IrPTe (P21/c)

The starting structure is a calculated one from the Alexandria database (agm005654047).

Method
r2SCAN: meta-GGA DFT (VASP), gave the structure
HSE06: hybrid DFT (VASP), at the r2SCAN geometry
PBEsol: plane-wave DFT (VASP), relaxed for itself
PET-MAD-S 1.6: machine-learned potential, relaxed for itself

Computing times, on virtual CPUs of a shared Intel Xeon server
Method | k-points | One run
r2SCAN (VASP) | 5×5×5 | 4.9 min on 2 CPUs
PBEsol (VASP) | 5×5×5 | 4.3 min on 1 CPU
revTPSS (VASP) | 5×5×5 | 2.3 min on 6 CPUs
mBEEF (VASP) | 5×5×5 | 2.5 min on 4 CPUs
HSE06 (VASP) | 3×3×3 | 9.2 min on 16 CPUs
RS-DDH (VASP) | 3×3×3 | 6.4 min on 16 CPUs
PET-MAD-S 1.6 | n/a | under 1 s on 1 CPU
One run is the wall time to compute the 12-atom cell from scratch, at fixed geometry with those k-points, plus any analysis of its bands, orbitals and charges, which differs between methods. One run of RS-DDH (VASP) leaves out the run for its permittivity.

Spin-orbit coupling is left out of the properties listed below, though the crystal holds Ir and Te. The formation energy's elemental references include orthorhombic P.

Structure
The crystal is monoclinic (P21/c). Its primitive cell in extended XYZ format, in Å:
12
Lattice="6.3054 0 -0.0138 0 6.0635 0 -1.49 0 6.0687" pbc="T T T"
P -0.462 0.768 5.247
P 5.278 5.295 0.808
P 4.533 3.8 3.843
P 0.283 2.264 2.212
Te 1.933 3.769 0.953
Te 2.883 2.295 5.102
Te 3.628 0.737 2.068
Te 1.188 5.326 3.987
Ir 1.054 0.139 1.465
Ir 3.762 5.925 4.59
Ir 4.507 3.171 1.555
Ir 0.309 2.893 4.499

Properties
Property | r2SCAN | HSE06 | PBEsol | PET-MAD-S 1.6
Band gap (eV) | 0.85 | 1.32 | 0.66 | n/a
Formation energy (eV/atom) | −0.596 | n/a | −0.549 | −0.587
Volume per atom (Å³) | 19.33 | n/a | 18.99 | 19.37
Bulk modulus (GPa) | 155 | n/a | 161 | 139
Harmonic-mean electron mass (m_e) | 0.734 | n/a | 0.780 | n/a
Harmonic-mean hole mass (m_e) | 0.34 | n/a | 0.35 | n/a

In r2SCAN the gap is indirect; the valence edge is mainly Te p and P p. In Quantum ESPRESSO, PBEsol gives a harmonic-mean electron mass of 0.928 m_e (while in VASP it gives 0.780 m_e).

Stability
At 0 K, PBEsol finds no imaginary vibration at the zone centre.